Computed properties of Sc2Ga2YN5 (I-4m2)

Sc2Ga2YN5 was modelled from In2Ga2AlN5 (I-4m2; itself made from GaN by substitution) by replacing In by Sc, then replacing Al by Y.

The DFT code relaxed the cell in PBEsol, with the DFT code's soft PAW datasets, plane waves to 420 eV, Gaussian smearing of 0.1 eV. That geometry also served for the hybrid HSEsol. A copy was also relaxed with the machine-learned potential SevenNet-l3i5.

Computing times, on virtual CPUs of a shared Intel Xeon (Granite Rapids) server
Method | k-points | One run
PBEsol | 11×11×11 | 3.8 min on 1 CPU
HSEsol | 6×6×6 | 3.3 min on 4 CPUs
SevenNet-l3i5 | n/a | under 1 s on 1 CPU
One run is the wall time to compute the 10-atom cell from scratch, at fixed geometry with those k-points, plus any analysis of its bands, orbitals and charges, which differs between methods.

data_Sc2Ga2YN5
_symmetry_space_group_name_H-M 'I-4m2'
_symmetry_Int_Tables_number 119
_cell_length_a 3.377
_cell_length_b 3.377
_cell_length_c 23.939
_cell_angle_alpha 90
_cell_angle_beta 90
_cell_angle_gamma 90
loop_
_atom_site_label
_atom_site_fract_x
_atom_site_fract_y
_atom_site_fract_z
N1 0 0.5 0.1622
N2 0.5 0 0.25
N3 0.5 0 0.0601
Y1 0 0 0
Ga1 0 0 0.2062
Sc1 0 0 0.3885

Y has 4 N at 2.22 Å; Sc has 4 N at 2.08 to 2.09 Å; Ga has 4 N at 1.99 Å.

At 0 K, SevenNet-l3i5 finds no imaginary vibration at the zone centre.

Property | Method and value
Band gap (eV) | PBEsol gives 1.88, HSEsol gives 2.95
Formation energy (eV/atom) | PBEsol gives −1.150, SevenNet-l3i5 gives −1.095
Volume per atom (Å³) | PBEsol gives 13.65, SevenNet-l3i5 gives 14.18
Bulk modulus (GPa) | SevenNet-l3i5 gives 148
Harmonic-mean electron mass (m_e) | PBEsol gives 0.809

In PBEsol the gap is direct; the valence edge is mainly N p; the conduction edge is mainly Y d and Sc d.